Relaxed structures: Na3PaF8

The amount of O in Na3PaF8 was varied, by putting it in place of one F atom in cells of 24 and 12 atoms. In each cell the atoms and the lattice relaxed.

O substituting for F in Na3PaF8 (I4/mmm), 6.25% O, spin-polarized, relaxed in PBEsol:
24
Lattice="5.493 0.035 3.8707 5.493 0.035 -3.8707 0.0489 7.6771 0" pbc="T T T"
F 4.178 7.67 -2.075
F 6.675 0.154 -2.033
Na 2.822 1.954 -1.946
Na 2.781 5.772 -1.925
F 4.263 3.868 -1.787
F 6.81 3.886 -1.821
Na 5.452 0.05 0
O 1.34 1.621 0
F 9.685 1.872 0
F 4.294 2.075 0
F 6.841 2.123 0
Na 0.047 3.804 0
Pa 5.549 3.88 0
F 4.274 5.668 0
F 6.826 5.68 0
F 1.352 5.92 0
F 9.747 5.881 0
Pa 10.967 7.712 0
F 4.263 3.868 1.787
F 6.81 3.886 1.821
Na 2.822 1.954 1.946
Na 2.781 5.772 1.925
F 6.675 0.154 2.033
F 4.178 7.67 2.075

O substituting for F in Na3PaF8 (I4/mmm), 12.5% O, spin-polarized, relaxed in PBEsol:
12
Lattice="-0.0458 -3.8378 3.8735 0.0458 3.8378 3.8735 -5.5986 -3.9045 0" pbc="T T T"
F -1.339 -0.053 1.792
F -4.388 -3.762 1.852
Na -2.738 -1.944 1.958
O -4.283 -6.093 3.873
F -1.337 -2.05 3.873
F -4.19 -1.768 3.873
Na -0.03 -0.034 3.873
F -1.187 1.97 3.873
Pa 0.011 3.811 3.873
Na -2.738 -1.944 5.789
F -4.388 -3.762 5.895
F -1.339 -0.053 5.955
